Relaxed structures: AuBr

Hydrostatic pressure was applied to AuBr. The atoms and the lattice relaxed at each pressure.

AuBr (I41/amd), relaxed in PBE (GPAW):
{"group": "I4_1/amd", "origin": 2, "cell": {"a": 7.471, "c": 9.353}, "sites": [["Au", "8d", 0, 0, 0.5], ["Br", "8e", 0, 0.25, 0.0791]]}

AuBr (I41/amd), relaxed in AM05 (VASP):
{"group": "I4_1/amd", "origin": 2, "cell": {"a": 7.29, "c": 9.133}, "sites": [["Au", "8d", 0, 0, 0.5], ["Br", "8e", 0, 0.25, 0.0784]]}

AuBr (I41/amd), at 2 GPa, relaxed in PBE (GPAW) (doubtful):
{"group": "I4_1/amd", "origin": 2, "cell": {"a": 7.02, "c": 9.143}, "sites": [["Au", "8d", 0, 0, 0.5], ["Br", "8e", 0, 0.25, 0.0627]]}

AuBr (I41/amd), at 2 GPa, relaxed in AM05 (VASP):
{"group": "I4_1/amd", "origin": 2, "cell": {"a": 6.862, "c": 8.967}, "sites": [["Au", "8d", 0, 0, 0.5], ["Br", "8e", 0, 0.25, 0.0629]]}

AuBr (I41/amd), at 4 GPa, relaxed in PBE (GPAW) (doubtful):
{"group": "I4_1/amd", "origin": 2, "cell": {"a": 6.74, "c": 9.148}, "sites": [["Au", "8d", 0, 0, 0.5], ["Br", "8e", 0, 0.25, 0.0556]]}

AuBr (I41/amd), at 4 GPa, relaxed in AM05 (VASP):
{"group": "I4_1/amd", "origin": 2, "cell": {"a": 6.602, "c": 8.975}, "sites": [["Au", "8d", 0, 0, 0.5], ["Br", "8e", 0, 0.25, 0.0561]]}

AuBr (I41/amd), at 6 GPa, relaxed in PBE (GPAW) (doubtful):
{"group": "I4_1/amd", "origin": 2, "cell": {"a": 6.548, "c": 9.158}, "sites": [["Au", "8d", 0, 0, 0.5], ["Br", "8e", 0, 0.25, 0.0511]]}

AuBr (I41/amd), at 6 GPa, relaxed in AM05 (VASP):
{"group": "I4_1/amd", "origin": 2, "cell": {"a": 6.423, "c": 8.988}, "sites": [["Au", "8d", 0, 0, 0.5], ["Br", "8e", 0, 0.25, 0.0518]]}
